KRbHBr (Pmmm)

KRbHBr was modelled from CsRbClBr (Pmmm; itself made from CsCl by substitution) by replacing Cs by K, then replacing Cl by H.

Method
Structure relaxed by PBEsol in the program VASP. Relaxed separately: the machine-learned potential PET-MAD-S 1.6 and PBE (GPAW).

Computing times, on virtual CPUs of a shared server
Method | k-points | One run
PBEsol (VASP) | 8×5×6 | not given
PBE (GPAW) | 8×5×6 | 71 s on 2 CPUs
PET-MAD-S 1.6 | n/a | under 1 s on 1 CPU
One run is the wall time to compute the 4-atom cell from scratch, at fixed geometry with those k-points, plus any analysis of its bands, orbitals and charges, which differs between methods.

A machine-learned potential finds that this structure, once disturbed, distorts and gains at least 79 meV per atom. The formation energy's elemental references include the Br2 molecule.

Structure
The crystal is orthorhombic (Pmmm). Its primitive cell in fractional coordinates:
a, b, c = 3.865, 5.663, 5.19 Å; α, β, γ = 90°, 90°, 90°
H 0.5 0.5 0
Br 0.5 0 0.5
Rb 0 0.5 0.5
K 0 0 0

Stability
At 0 K, PBEsol finds it unstable, with imaginary vibration at the zone centre (down to 184i cm⁻¹).

Properties
Property | PBEsol | PET-MAD-S 1.6 | PBE
Band gap (eV) | 2.68 | n/a | 2.67
Formation energy (eV/atom) | −0.927 | −1.088 | −0.892
Volume per atom (Å³) | 28.40 | 29.65 | 30.65
Bulk modulus (GPa) | 16 | 15 | n/a
Harmonic-mean electron mass (m_e) | 0.478 | n/a | n/a
Harmonic-mean hole mass (m_e) | 1.03 | n/a | n/a
Shear modulus (GPa) | 10 | 9 | n/a
Highest TO phonon at Γ (cm⁻¹) | 385 | 405 | n/a

In PBEsol the gap is indirect; the valence edge is mainly H s.